Relaxed structures: Ga3AlP2Sb2

A uniaxial stress strained Ga3AlP2Sb2 along [11-20]. Positive strain is tensile. Indices refer to the conventional cell of the ordered crystal (R3m). The atoms and the rest of the lattice relaxed, so that the only stress is the imposed one.

Ga3AlP2Sb2 (R3m), relaxed in vdW-DF2 (VASP):
{"group": "R3m", "cell": {"a": 4.271, "c": 41.696}, "sites": [["Al", "3a", 0, 0, 0.2577], ["Ga", "3a", 0, 0, 0.5007], ["Ga", "3a", 0, 0, 0.7425], ["Ga", "3a", 0, 0, 0.9998], ["P", "3a", 0, 0, 0.0585], ["P", "3a", 0, 0, 0.3153], ["Sb", "3a", 0, 0, 0.5664], ["Sb", "3a", 0, 0, 0.809]]}

Ga3AlP2Sb2 (R3m), relaxed in r2SCAN+rVV10 (our DFT code):
{"group": "R3m", "cell": {"a": 4.095, "c": 40.174}, "sites": [["Al", "3a", 0, 0, 0.7425], ["Ga", "3a", 0, 0, 0.2571], ["Ga", "3a", 0, 0, 0.5], ["Ga", "3a", 0, 0, 0.9996], ["P", "3a", 0, 0, 0.6838], ["P", "3a", 0, 0, 0.9408], ["Sb", "3a", 0, 0, 0.1913], ["Sb", "3a", 0, 0, 0.4349]]}

Ga3AlP2Sb2 (R3m), relaxed in CAM-B3LYP+SOC (our DFT code):
{"group": "R3m", "cell": {"a": 4.105, "c": 40.347}, "sites": [["Al", "3a", 0, 0, 0.2569], ["Ga", "3a", 0, 0, 0.0003], ["Ga", "3a", 0, 0, 0.5002], ["Ga", "3a", 0, 0, 0.7436], ["P", "3a", 0, 0, 0.059], ["P", "3a", 0, 0, 0.3156], ["Sb", "3a", 0, 0, 0.5652], ["Sb", "3a", 0, 0, 0.8091]]}

Ga3AlP2Sb2 (R3m), -2.4% uniaxial strain along [11-20], relaxed in r2SCAN (our DFT code):
{"group": "Cm", "cell": {"a": 7.178, "b": 4.012, "c": 13.672, "beta": 99.6}, "sites": [["Al", "2a", 0.2408, 0.5, 0.2268], ["Ga", "2a", 0.2567, 0, 0.7714], ["Ga", "2a", 0.4965, 0, 0.4993], ["Ga", "2a", 0.4998, 0.5, 0.9985], ["P", "2a", 0.1853, 0.5, 0.0516], ["P", "2a", 0.4417, 0.5, 0.8228], ["Sb", "2a", 0.1919, 0, 0.5746], ["Sb", "2a", 0.4372, 0, 0.305]]}

Ga3AlP2Sb2 (R3m), -2.4% uniaxial strain along [11-20], relaxed in PBEsol (our DFT code):
{"group": "Cm", "cell": {"a": 7.156, "b": 3.998, "c": 13.639, "beta": 99.57}, "sites": [["Al", "2a", 0.2406, 0.5, 0.2261], ["Ga", "2a", 0.2565, 0, 0.772], ["Ga", "2a", 0.4966, 0, 0.4994], ["Ga", "2a", 0.4997, 0.5, 0.9987], ["P", "2a", 0.1853, 0.5, 0.0507], ["P", "2a", 0.4416, 0.5, 0.8227], ["Sb", "2a", 0.1922, 0, 0.5752], ["Sb", "2a", 0.4375, 0, 0.3053]]}

Ga3AlP2Sb2 (R3m), -2.4% uniaxial strain along [11-20], relaxed in r2SCAN+rVV10 (our DFT code):
{"group": "Cm", "cell": {"a": 7.153, "b": 3.997, "c": 13.628, "beta": 99.58}, "sites": [["Al", "2a", 0.2409, 0.5, 0.2267], ["Ga", "2a", 0.2565, 0, 0.7714], ["Ga", "2a", 0.4964, 0, 0.4994], ["Ga", "2a", 0.4998, 0.5, 0.9985], ["P", "2a", 0.1854, 0.5, 0.0513], ["P", "2a", 0.4416, 0.5, 0.8227], ["Sb", "2a", 0.1918, 0, 0.5748], ["Sb", "2a", 0.4375, 0, 0.3053]]}

Ga3AlP2Sb2 (R3m), -2.4% uniaxial strain along [11-20], relaxed in CAM-B3LYP+SOC (our DFT code):
{"group": "Cm", "cell": {"a": 7.148, "b": 4.007, "c": 13.681, "beta": 99.59}, "sites": [["Al", "2a", 0.2412, 0.5, 0.2288], ["Ga", "2a", 0.256, 0, 0.7688], ["Ga", "2a", 0.4983, 0, 0.4992], ["Ga", "2a", 0.4997, 0.5, 0.9988], ["P", "2a", 0.1852, 0.5, 0.0533], ["P", "2a", 0.4417, 0.5, 0.8231], ["Sb", "2a", 0.192, 0, 0.5732], ["Sb", "2a", 0.4358, 0, 0.3049]]}

Ga3AlP2Sb2 (R3m), -1.2% uniaxial strain along [11-20], relaxed in r2SCAN (our DFT code):
{"group": "Cm", "cell": {"a": 7.152, "b": 4.061, "c": 13.656, "beta": 99.81}, "sites": [["Al", "2a", 0.2417, 0.5, 0.2272], ["Ga", "2a", 0.257, 0, 0.7714], ["Ga", "2a", 0.4979, 0, 0.4996], ["Ga", "2a", 0.4998, 0.5, 0.9987], ["P", "2a", 0.1846, 0.5, 0.0516], ["P", "2a", 0.4413, 0.5, 0.8227], ["Sb", "2a", 0.1915, 0, 0.5742], ["Sb", "2a", 0.4363, 0, 0.3047]]}

Ga3AlP2Sb2 (R3m), -1.2% uniaxial strain along [11-20], relaxed in PBEsol (our DFT code):
{"group": "Cm", "cell": {"a": 7.126, "b": 4.047, "c": 13.624, "beta": 99.78}, "sites": [["Al", "2a", 0.2414, 0.5, 0.2262], ["Ga", "2a", 0.257, 0, 0.7722], ["Ga", "2a", 0.4982, 0, 0.4995], ["Ga", "2a", 0.4997, 0.5, 0.9989], ["P", "2a", 0.1844, 0.5, 0.0505], ["P", "2a", 0.4412, 0.5, 0.8226], ["Sb", "2a", 0.1919, 0, 0.575], ["Sb", "2a", 0.4363, 0, 0.305]]}

Ga3AlP2Sb2 (R3m), -1.2% uniaxial strain along [11-20], relaxed in r2SCAN+rVV10 (our DFT code):
{"group": "Cm", "cell": {"a": 7.126, "b": 4.046, "c": 13.612, "beta": 99.8}, "sites": [["Al", "2a", 0.2417, 0.5, 0.2271], ["Ga", "2a", 0.2568, 0, 0.7713], ["Ga", "2a", 0.4979, 0, 0.4996], ["Ga", "2a", 0.4997, 0.5, 0.9987], ["P", "2a", 0.1846, 0.5, 0.0513], ["P", "2a", 0.4412, 0.5, 0.8226], ["Sb", "2a", 0.1916, 0, 0.5744], ["Sb", "2a", 0.4364, 0, 0.305]]}

Ga3AlP2Sb2 (R3m), -1.2% uniaxial strain along [11-20], relaxed in CAM-B3LYP+SOC (our DFT code):
{"group": "Cm", "cell": {"a": 7.13, "b": 4.056, "c": 13.669, "beta": 99.78}, "sites": [["Al", "2a", 0.2421, 0.5, 0.229], ["Ga", "2a", 0.2565, 0, 0.769], ["Ga", "2a", 0.4988, 0, 0.4993], ["Ga", "2a", 0.4998, 0.5, 0.999], ["P", "2a", 0.1848, 0.5, 0.0532], ["P", "2a", 0.4416, 0.5, 0.823], ["Sb", "2a", 0.1911, 0, 0.5729], ["Sb", "2a", 0.4352, 0, 0.3046]]}

Ga3AlP2Sb2 (R3m), +1.2% uniaxial strain along [11-20], relaxed in r2SCAN (our DFT code):
{"group": "Cm", "cell": {"a": 7.087, "b": 4.16, "c": 13.627, "beta": 100.23}, "sites": [["Al", "2a", 0.2434, 0.5, 0.2277], ["Ga", "2a", 0.0014, 0.5, 0.5], ["Ga", "2a", 0.2578, 0, 0.7716], ["Ga", "2a", 0.4996, 0.5, 0.999], ["P", "2a", 0.1832, 0.5, 0.0515], ["P", "2a", 0.4409, 0.5, 0.8224], ["Sb", "2a", 0.1904, 0, 0.5736], ["Sb", "2a", 0.4334, 0, 0.3042]]}

Ga3AlP2Sb2 (R3m), +1.2% uniaxial strain along [11-20], relaxed in PBEsol (our DFT code):
{"group": "Cm", "cell": {"a": 7.063, "b": 4.145, "c": 13.592, "beta": 100.24}, "sites": [["Al", "2a", 0.2571, 0, 0.7732], ["Ga", "2a", 0.0004, 0, 0.0007], ["Ga", "2a", 0.2422, 0.5, 0.2276], ["Ga", "2a", 0.4982, 0, 0.5], ["P", "2a", 0.0596, 0, 0.1777], ["P", "2a", 0.3174, 0, 0.9496], ["Sb", "2a", 0.0665, 0.5, 0.6956], ["Sb", "2a", 0.3087, 0.5, 0.4256]]}

Ga3AlP2Sb2 (R3m), +1.2% uniaxial strain along [11-20], relaxed in r2SCAN+rVV10 (our DFT code):
{"group": "Cm", "cell": {"a": 7.06, "b": 4.144, "c": 13.583, "beta": 100.24}, "sites": [["Al", "2a", 0.2567, 0, 0.7724], ["Ga", "2a", 0.0005, 0, 0.001], ["Ga", "2a", 0.2424, 0.5, 0.2284], ["Ga", "2a", 0.4982, 0, 0.4999], ["P", "2a", 0.0594, 0, 0.1777], ["P", "2a", 0.3171, 0, 0.9488], ["Sb", "2a", 0.0666, 0.5, 0.6955], ["Sb", "2a", 0.3091, 0.5, 0.4262]]}

Ga3AlP2Sb2 (R3m), +1.2% uniaxial strain along [11-20], relaxed in CAM-B3LYP+SOC (our DFT code):
{"group": "Cm", "cell": {"a": 7.091, "b": 4.155, "c": 13.635, "beta": 100.25}, "sites": [["Al", "2a", 0.2444, 0.5, 0.2296], ["Ga", "2a", 0.0015, 0.5, 0.4998], ["Ga", "2a", 0.2554, 0, 0.7691], ["Ga", "2a", 0.4994, 0.5, 0.9994], ["P", "2a", 0.1838, 0.5, 0.0532], ["P", "2a", 0.4396, 0.5, 0.8227], ["Sb", "2a", 0.1912, 0, 0.5722], ["Sb", "2a", 0.4347, 0, 0.304]]}

Ga3AlP2Sb2 (R3m), +2.4% uniaxial strain along [11-20], relaxed in r2SCAN (our DFT code):
{"group": "Cm", "cell": {"a": 7.062, "b": 4.209, "c": 13.61, "beta": 100.47}, "sites": [["Al", "2a", 0.2442, 0.5, 0.228], ["Ga", "2a", 0.0028, 0.5, 0.5002], ["Ga", "2a", 0.2579, 0, 0.7718], ["Ga", "2a", 0.4994, 0.5, 0.9991], ["P", "2a", 0.1826, 0.5, 0.0514], ["P", "2a", 0.4404, 0.5, 0.8222], ["Sb", "2a", 0.1903, 0, 0.5734], ["Sb", "2a", 0.4325, 0, 0.3039]]}

Ga3AlP2Sb2 (R3m), +2.4% uniaxial strain along [11-20], relaxed in PBEsol (our DFT code):
{"group": "Cm", "cell": {"a": 7.036, "b": 4.194, "c": 13.57, "beta": 100.5}, "sites": [["Al", "2a", 0.2439, 0.5, 0.2273], ["Ga", "2a", 0.0031, 0.5, 0.5003], ["Ga", "2a", 0.2582, 0, 0.7724], ["Ga", "2a", 0.4995, 0.5, 0.9994], ["P", "2a", 0.1819, 0.5, 0.0505], ["P", "2a", 0.4401, 0.5, 0.8221], ["Sb", "2a", 0.1909, 0, 0.5739], ["Sb", "2a", 0.4325, 0, 0.3041]]}

Ga3AlP2Sb2 (R3m), +2.4% uniaxial strain along [11-20], relaxed in vdW-DF2 (VASP):
{"group": "Cm", "cell": {"a": 7.348, "b": 4.373, "c": 14.083, "beta": 100.48}, "sites": [["Al", "2a", 0.2556, 0, 0.7724], ["Ga", "2a", 0.2431, 0.5, 0.2276], ["Ga", "2a", 0.4986, 0, 0.5017], ["Ga", "2a", 0.5, 0.5, 0.9992], ["P", "2a", 0.0595, 0, 0.176], ["P", "2a", 0.3156, 0, 0.9458], ["Sb", "2a", 0.0675, 0.5, 0.6997], ["Sb", "2a", 0.3101, 0.5, 0.4277]]}

Ga3AlP2Sb2 (R3m), +2.4% uniaxial strain along [11-20], relaxed in r2SCAN+rVV10 (our DFT code):
{"group": "Cm", "cell": {"a": 7.034, "b": 4.193, "c": 13.566, "beta": 100.49}, "sites": [["Al", "2a", 0.244, 0.5, 0.2278], ["Ga", "2a", 0.0031, 0.5, 0.5003], ["Ga", "2a", 0.258, 0, 0.7718], ["Ga", "2a", 0.4994, 0.5, 0.9991], ["P", "2a", 0.1822, 0.5, 0.051], ["P", "2a", 0.4402, 0.5, 0.8221], ["Sb", "2a", 0.1906, 0, 0.5736], ["Sb", "2a", 0.4324, 0, 0.3042]]}

Ga3AlP2Sb2 (R3m), +2.4% uniaxial strain along [11-20], relaxed in CAM-B3LYP+SOC (our DFT code):
{"group": "Cm", "cell": {"a": 7.071, "b": 4.204, "c": 13.616, "beta": 100.48}, "sites": [["Al", "2a", 0.2546, 0, 0.77], ["Ga", "2a", 0.0008, 0, 0.0004], ["Ga", "2a", 0.245, 0.5, 0.231], ["Ga", "2a", 0.4973, 0, 0.4999], ["P", "2a", 0.061, 0, 0.1774], ["P", "2a", 0.3166, 0, 0.9468], ["Sb", "2a", 0.0657, 0.5, 0.6962], ["Sb", "2a", 0.309, 0.5, 0.4282]]}

Ga3AlP2Sb2 (R3m), +2.4% uniaxial strain along [11-20], relaxed in LDA (CP2K):
{"group": "Cm", "cell": {"a": 6.984, "b": 4.164, "c": 13.453, "beta": 100.51}, "sites": [["Al", "2a", 0.2441, 0.5, 0.2281], ["Ga", "2a", 0.0034, 0.5, 0.5003], ["Ga", "2a", 0.258, 0, 0.7719], ["Ga", "2a", 0.4994, 0.5, 0.9995], ["P", "2a", 0.182, 0.5, 0.0511], ["P", "2a", 0.4399, 0.5, 0.8219], ["Sb", "2a", 0.1909, 0, 0.5735], ["Sb", "2a", 0.4324, 0, 0.3037]]}

Ga3AlP2Sb2 (R3m), +2.4% uniaxial strain along [11-20], other dimensions held, relaxed in r2SCAN (our DFT code):
{"group": "Cm", "cell": {"a": 7.12, "b": 4.209, "c": 13.644, "beta": 100.02}, "sites": [["Al", "2a", 0.2562, 0, 0.7719], ["Ga", "2a", 0.0006, 0, 0.0009], ["Ga", "2a", 0.2417, 0.5, 0.2284], ["Ga", "2a", 0.4976, 0, 0.4998], ["P", "2a", 0.0589, 0, 0.1776], ["P", "2a", 0.3171, 0, 0.9483], ["Sb", "2a", 0.0678, 0.5, 0.6962], ["Sb", "2a", 0.31, 0.5, 0.4269]]}

Ga3AlP2Sb2 (R3m), +2.4% uniaxial strain along [11-20], other dimensions held, relaxed in PBEsol (our DFT code):
{"group": "Cm", "cell": {"a": 7.095, "b": 4.194, "c": 13.608, "beta": 100.01}, "sites": [["Al", "2a", 0.2567, 0, 0.7727], ["Ga", "2a", 0.0006, 0, 0.0006], ["Ga", "2a", 0.2415, 0.5, 0.2276], ["Ga", "2a", 0.4972, 0, 0.4998], ["P", "2a", 0.0593, 0, 0.1777], ["P", "2a", 0.3179, 0, 0.9493], ["Sb", "2a", 0.0677, 0.5, 0.696], ["Sb", "2a", 0.3091, 0.5, 0.4262]]}

Ga3AlP2Sb2 (R3m), +2.4% uniaxial strain along [11-20], other dimensions held, relaxed in r2SCAN+rVV10 (our DFT code):
{"group": "Cm", "cell": {"a": 7.093, "b": 4.193, "c": 13.598, "beta": 100.01}, "sites": [["Al", "2a", 0.2564, 0, 0.772], ["Ga", "2a", 0.0006, 0, 0.0009], ["Ga", "2a", 0.2417, 0.5, 0.2284], ["Ga", "2a", 0.4972, 0, 0.4997], ["P", "2a", 0.0591, 0, 0.1778], ["P", "2a", 0.3175, 0, 0.9487], ["Sb", "2a", 0.0679, 0.5, 0.6959], ["Sb", "2a", 0.3096, 0.5, 0.4267]]}

Ga3AlP2Sb2 (R3m), +2.4% uniaxial strain along [11-20], other dimensions held, relaxed in CAM-B3LYP+SOC (our DFT code):
{"group": "Cm", "cell": {"a": 7.111, "b": 4.204, "c": 13.653, "beta": 100.0}, "sites": [["Al", "2a", 0.2551, 0, 0.7699], ["Ga", "2a", 0.0007, 0, 0.0005], ["Ga", "2a", 0.2439, 0.5, 0.2312], ["Ga", "2a", 0.4981, 0, 0.5], ["P", "2a", 0.0598, 0, 0.1773], ["P", "2a", 0.3164, 0, 0.9465], ["Sb", "2a", 0.0663, 0.5, 0.6962], ["Sb", "2a", 0.3098, 0.5, 0.4283]]}
